Monoclinic Hf5ZrGa2N2 from first principles

This crystal was built from Hf5ZrAl2N2 (Cm; itself made from Hf3AlN by substitution) by replacing Al by Ga.

PBEsol: plane-wave DFT (VASP), gave the structure
PET-MAD-S 1.6: machine-learned potential, relaxed for itself
r2SCAN: meta-GGA DFT (VASP), at the PBEsol geometry

Computing times, on virtual CPUs of a shared server
Method | k-points | One run
PBEsol (VASP) | 10×10×4 | 2.5 min on 16 CPUs
r2SCAN (VASP) | 10×10×4 | 11 min on 16 CPUs
PET-MAD-S 1.6 | n/a | under 1 s on 1 CPU
One run is the wall time to compute the 10-atom cell from scratch, at fixed geometry with those k-points, plus any analysis of its bands, orbitals and charges, which differs between methods.

The density of states is a broadened average over interpolated bands, and can be 20% or more from the value at the Fermi level itself. The k-mesh alone can make changes of about 3% in the density of states, so its trend here is hardly resolved.

The crystal is monoclinic (Cm). Its primitive cell in fractional coordinates:
a, b, c = 5.851, 5.851, 8.663 Å; α, β, γ = 90°, 90°, 32.93°
N 0.0008 0.0008 0.4999
N 0.9965 0.9965 0.9983
Ga 0.2551 0.2551 0.2519
Ga 0.7462 0.7462 0.7486
Zr 0.6279 0.6279 0.0487
Hf 0.628 0.628 0.4526
Hf 0.3735 0.3735 0.5478
Hf 0.3721 0.3721 0.9518
Hf 0.9507 0.9507 0.2501
Hf 0.0492 0.0492 0.7502

Method | Formation energy (eV/atom) | Volume per atom (Å³) | Bulk modulus (GPa) | Density of states within 0.4 eV of E_F (states/eV per atom)
PBEsol | −1.159 | 16.12 | n/a | 0.51
PET-MAD-S 1.6 | −1.121 | 16.44 | 129 | n/a
r2SCAN | n/a | n/a | n/a | 0.45

It has no band gap in PBEsol, and the states at the Fermi level are mainly Hf d.

At 0 K, PET-MAD-S 1.6 finds no imaginary vibration in a supercell of 80 atoms.